Orthorhombic LiCuAlGaSe4 from first principles

This crystal was built from LiCuAl2Se4 (I-42m) by replacing 50% of the Al by Ga in an ordered pattern, then rearranging the Li and Cu atoms into a pattern of space group Ama2.

Method
We optimised the atoms and lattice with plane-wave PBEsol in GPAW, keeping the symmetry. We then ran the hybrid HSE06 (VASP) on the result. For comparison we relaxed it with the machine-learned potential PET-OMAD-S.

Computing times, on virtual CPUs of a shared Intel Xeon server
Method | k-points | One run
PBEsol (GPAW) | 4×4×3 | 2.5 min on 2 CPUs
r2SCAN (VASP) | 4×4×3 | not given
mTASK (VASP) | 4×4×3 | not given
r2SCANh (VASP) | 2×2×2 | not given
HSE06 (VASP) | 2×2×2 | not given
PET-OMAD-S | n/a | under 1 s on 1 CPU
One run is the wall time to compute the 16-atom cell from scratch, at fixed geometry with those k-points, plus any analysis of its bands, orbitals and charges, which differs between methods.

Structure
data_LiCuAlGaSe4
_symmetry_space_group_name_H-M 'Ama2'
_symmetry_Int_Tables_number 40
_cell_length_a 7.819
_cell_length_b 7.812
_cell_length_c 11.551
_cell_angle_alpha 90
_cell_angle_beta 90
_cell_angle_gamma 90
loop_
_atom_site_label
_atom_site_fract_x
_atom_site_fract_y
_atom_site_fract_z
Li1 0 0 0.9987
Cu1 0 0 0.5006
Ga1 0.75 0.249 0.25
Al1 0.25 0.2513 0.25
Se1 0.0022 0.2531 0.1248
Se2 0.25 0.4985 0.372
Se3 0.25 0.0029 0.379

Properties
Property | Method and value
Band gap (eV) | PBEsol gives 0.43, HSE06 gives 1.63
Formation energy (eV/atom) | PBEsol gives −0.726, PET-OMAD-S gives −0.728
Volume per atom (Å³) | PBEsol gives 22.05, PET-OMAD-S gives 21.84
Bulk modulus (GPa) | PET-OMAD-S gives 54
Harmonic-mean electron mass (m_e) | PBEsol gives 0.109
Harmonic-mean hole mass (m_e) | PBEsol gives 0.27

In PBEsol the gap is direct in this ordered cell; the valence edge is mainly Cu d and Se p.

Stability
At 0 K, PET-OMAD-S finds no imaginary vibration in a supercell of 64 atoms. In PBEsol another ordering, of space group Aem2, lies 2 meV/atom lower.